Relaxed structures: HfMo2Si6

In HfMo2Si6, every Mo atom was replaced by Ti, Nb or W. Each began in the structure of HfMo2Si6, and the atoms and the lattice relaxed within its symmetry.

HfMo2Si6 (C222), relaxed in AM05 (VASP):
{"group": "C222", "cell": {"a": 4.761, "b": 8.104, "c": 6.504}, "sites": [["Hf", "2c", 0, 0.5, 0.5], ["Mo", "4k", 0.25, 0.25, 0.831], ["Si", "4h", 0, 0.1577, 0.5], ["Si", "8l", 0.2375, 0.0848, 0.163]]}

HfMo2Si6 (C222), relaxed in MS1 (VASP):
{"group": "C222", "cell": {"a": 4.796, "b": 8.152, "c": 6.508}, "sites": [["Hf", "2c", 0, 0.5, 0.5], ["Mo", "4k", 0.25, 0.25, 0.8308], ["Si", "4h", 0, 0.1565, 0.5], ["Si", "8l", 0.237, 0.0848, 0.1633]]}

HfMo2Si6 (C222), relaxed in MS2 (VASP):
{"group": "C222", "cell": {"a": 4.792, "b": 8.138, "c": 6.501}, "sites": [["Hf", "2c", 0, 0.5, 0.5], ["Mo", "4k", 0.25, 0.25, 0.8307], ["Si", "4h", 0, 0.1564, 0.5], ["Si", "8l", 0.2366, 0.0847, 0.1635]]}

HfMo2Si6 (C222), relaxed in HSE06 (our DFT code):
{"group": "C222", "cell": {"a": 4.792, "b": 8.141, "c": 6.492}, "sites": [["Hf", "2c", 0, 0.5, 0.5], ["Mo", "4k", 0.25, 0.25, 0.8303], ["Si", "4h", 0, 0.1562, 0.5], ["Si", "8l", 0.2359, 0.0858, 0.1628]]}

HfMo2Si6 (C222), relaxed in HSEsol (our DFT code):
{"group": "C222", "cell": {"a": 4.761, "b": 8.094, "c": 6.465}, "sites": [["Hf", "2c", 0, 0.5, 0.5], ["Mo", "4k", 0.25, 0.25, 0.8304], ["Si", "4h", 0, 0.1565, 0.5], ["Si", "8l", 0.2363, 0.0857, 0.163]]}

HfMo2Si6 (C222), relaxed in vdW-DF-C09 (SIESTA):
{"group": "C222", "cell": {"a": 4.803, "b": 8.177, "c": 6.552}, "sites": [["Hf", "2c", 0, 0.5, 0.5], ["Mo", "4k", 0.25, 0.25, 0.8306], ["Si", "4h", 0, 0.1574, 0.5], ["Si", "8l", 0.2385, 0.0848, 0.1631]]}

HfTi2Si6 (C222), relaxed in PBEsol (our DFT code):
{"group": "C222", "cell": {"a": 4.789, "b": 8.228, "c": 6.63}, "sites": [["Hf", "2c", 0, 0.5, 0.5], ["Si", "4h", 0, 0.1614, 0.5], ["Si", "8l", 0.2399, 0.0832, 0.1609], ["Ti", "4k", 0.25, 0.25, 0.8318]]}

HfTi2Si6 (C222), relaxed in AM05 (VASP):
{"group": "C222", "cell": {"a": 4.777, "b": 8.207, "c": 6.621}, "sites": [["Hf", "2c", 0, 0.5, 0.5], ["Si", "4h", 0, 0.1613, 0.5], ["Si", "8l", 0.2399, 0.0833, 0.1609], ["Ti", "4k", 0.25, 0.25, 0.8317]]}

HfTi2Si6 (C222), relaxed in MS1 (VASP):
{"group": "C222", "cell": {"a": 4.828, "b": 8.287, "c": 6.641}, "sites": [["Hf", "2c", 0, 0.5, 0.5], ["Si", "4h", 0, 0.1601, 0.5], ["Si", "8l", 0.2388, 0.0824, 0.1611], ["Ti", "4k", 0.25, 0.25, 0.8317]]}

HfTi2Si6 (C222), relaxed in MS2 (VASP):
{"group": "C222", "cell": {"a": 4.81, "b": 8.258, "c": 6.633}, "sites": [["Hf", "2c", 0, 0.5, 0.5], ["Si", "4h", 0, 0.1603, 0.5], ["Si", "8l", 0.2389, 0.0824, 0.1611], ["Ti", "4k", 0.25, 0.25, 0.8324]]}

HfTi2Si6 (C222), relaxed in HSE06 (our DFT code):
{"group": "C222", "cell": {"a": 4.814, "b": 8.262, "c": 6.63}, "sites": [["Hf", "2c", 0, 0.5, 0.5], ["Si", "4h", 0, 0.1606, 0.5], ["Si", "8l", 0.2377, 0.0829, 0.1605], ["Ti", "4k", 0.25, 0.25, 0.8319]]}

HfTi2Si6 (C222), relaxed in HSEsol (our DFT code):
{"group": "C222", "cell": {"a": 4.781, "b": 8.208, "c": 6.595}, "sites": [["Hf", "2c", 0, 0.5, 0.5], ["Si", "4h", 0, 0.1609, 0.5], ["Si", "8l", 0.2384, 0.0831, 0.1606], ["Ti", "4k", 0.25, 0.25, 0.8319]]}

HfNb2Si6 (C222), relaxed in AM05 (VASP):
{"group": "C222", "cell": {"a": 4.814, "b": 8.289, "c": 6.629}, "sites": [["Hf", "2c", 0, 0.5, 0.5], ["Nb", "4k", 0.25, 0.25, 0.8319], ["Si", "4h", 0, 0.1569, 0.5], ["Si", "8l", 0.2409, 0.0823, 0.1631]]}

HfNb2Si6 (C222), relaxed in MS1 (VASP):
{"group": "C222", "cell": {"a": 4.851, "b": 8.349, "c": 6.643}, "sites": [["Hf", "2c", 0, 0.5, 0.5], ["Nb", "4k", 0.25, 0.25, 0.8318], ["Si", "4h", 0, 0.1551, 0.5], ["Si", "8l", 0.2408, 0.0823, 0.163]]}

HfNb2Si6 (C222), relaxed in MS2 (VASP):
{"group": "C222", "cell": {"a": 4.849, "b": 8.345, "c": 6.645}, "sites": [["Hf", "2c", 0, 0.5, 0.5], ["Nb", "4k", 0.25, 0.25, 0.8319], ["Si", "4h", 0, 0.1548, 0.5], ["Si", "8l", 0.2407, 0.082, 0.1635]]}

HfNb2Si6 (C222), relaxed in HSE06 (our DFT code):
{"group": "C222", "cell": {"a": 4.849, "b": 8.342, "c": 6.637}, "sites": [["Hf", "2c", 0, 0.5, 0.5], ["Nb", "4k", 0.25, 0.25, 0.8319], ["Si", "4h", 0, 0.1552, 0.5], ["Si", "8l", 0.2401, 0.0825, 0.1623]]}

HfNb2Si6 (C222), relaxed in HSEsol (our DFT code):
{"group": "C222", "cell": {"a": 4.818, "b": 8.294, "c": 6.608}, "sites": [["Hf", "2c", 0, 0.5, 0.5], ["Nb", "4k", 0.25, 0.25, 0.8319], ["Si", "4h", 0, 0.1557, 0.5], ["Si", "8l", 0.2405, 0.0825, 0.1626]]}

HfW2Si6 (C222), relaxed in AM05 (VASP):
{"group": "C222", "cell": {"a": 4.763, "b": 8.1, "c": 6.509}, "sites": [["Hf", "2c", 0, 0.5, 0.5], ["Si", "4h", 0, 0.1573, 0.5], ["Si", "8l", 0.2383, 0.0836, 0.1638], ["W", "4k", 0.25, 0.25, 0.8315]]}

HfW2Si6 (C222), relaxed in MS1 (VASP):
{"group": "C222", "cell": {"a": 4.795, "b": 8.135, "c": 6.504}, "sites": [["Hf", "2c", 0, 0.5, 0.5], ["Si", "4h", 0, 0.156, 0.5], ["Si", "8l", 0.2381, 0.0839, 0.1639], ["W", "4k", 0.25, 0.25, 0.831]]}

HfW2Si6 (C222), relaxed in MS2 (VASP):
{"group": "C222", "cell": {"a": 4.786, "b": 8.115, "c": 6.494}, "sites": [["Hf", "2c", 0, 0.5, 0.5], ["Si", "4h", 0, 0.156, 0.5], ["Si", "8l", 0.2378, 0.0838, 0.164], ["W", "4k", 0.25, 0.25, 0.8311]]}

HfW2Si6 (C222), relaxed in HSE06 (our DFT code):
{"group": "C222", "cell": {"a": 4.8, "b": 8.141, "c": 6.497}, "sites": [["Hf", "2c", 0, 0.5, 0.5], ["Si", "4h", 0, 0.1559, 0.5], ["Si", "8l", 0.2368, 0.0845, 0.1638], ["W", "4k", 0.25, 0.25, 0.8306]]}

HfW2Si6 (C222), relaxed in HSEsol (our DFT code):
{"group": "C222", "cell": {"a": 4.769, "b": 8.096, "c": 6.471}, "sites": [["Hf", "2c", 0, 0.5, 0.5], ["Si", "4h", 0, 0.1562, 0.5], ["Si", "8l", 0.2372, 0.0843, 0.164], ["W", "4k", 0.25, 0.25, 0.8309]]}

HfW2Si6 (C222), relaxed in vdW-DF-C09 (SIESTA):
{"group": "C222", "cell": {"a": 4.805, "b": 8.174, "c": 6.555}, "sites": [["Hf", "2c", 0, 0.5, 0.5], ["Si", "4h", 0, 0.1571, 0.5], ["Si", "8l", 0.2393, 0.0837, 0.1639], ["W", "4k", 0.25, 0.25, 0.8312]]}
